Tetragonal Cd2HfZrO6 from first principles

This crystal was modelled from Ca2HfZrO6 (P4/mmm; itself made from SrHfO3 by substitution) by replacing Ca by Sr, then replacing Sr by Cd.

How was it computed?
The geometry is from PBE (420 eV cutoff) under symmetry constraints. Values from the machine-learned potential SevenNet-l3i5 follow a separate relaxation.

Computing times, on virtual CPUs of a shared Intel Xeon (Granite Rapids) server
Method | k-points | One run
PBE | 8×8×4 | 19 s on 1 CPU
r2SCAN+rVV10 | 8×8×4 | 56 s on 1 CPU
SevenNet-l3i5 | n/a | under 1 s on 1 CPU
One run is the wall time to compute the 10-atom cell from scratch, at fixed geometry with those k-points, plus any analysis of its bands, orbitals and charges, which differs between methods.

A machine-learned potential finds that this structure, once disturbed, distorts and gains at least 259 meV per atom. The density of states is a broadened average over interpolated bands, and can be 20% or more from the value at the Fermi level itself. The orbitals' densities at the program's own Fermi level add up to more than the PBE density of states. Two such values in three are over 10% too low, and some by half.

Where are the atoms?
Tetragonal, P4/mmm (No. 123), with a = 4.122 Å, c = 8.246 Å
O 2f (0, 1/2, 0), 2g (0, 0, 0.251), 2e (0, 1/2, 1/2)
Cd 2h (1/2, 1/2, 0.251)
Zr 1a (0, 0, 0)
Hf 1b (0, 0, 1/2)

What does the calculation predict?
Method | Formation energy (eV/atom) | Volume per atom (Å³) | Density of states at E_F (states/eV per atom) | Highest phonon at Γ (cm⁻¹)
PBE | −2.151 | 14.01 | 0.08 | 776
SevenNet-l3i5 | −2.173 | 14.10 | n/a | 801

It has no band gap in PBE, and the states at the Fermi level are mainly O p.

What is known of its stability?
At 0 K, PBE finds it unstable, with imaginary vibration at the zone centre (down to 225i cm⁻¹).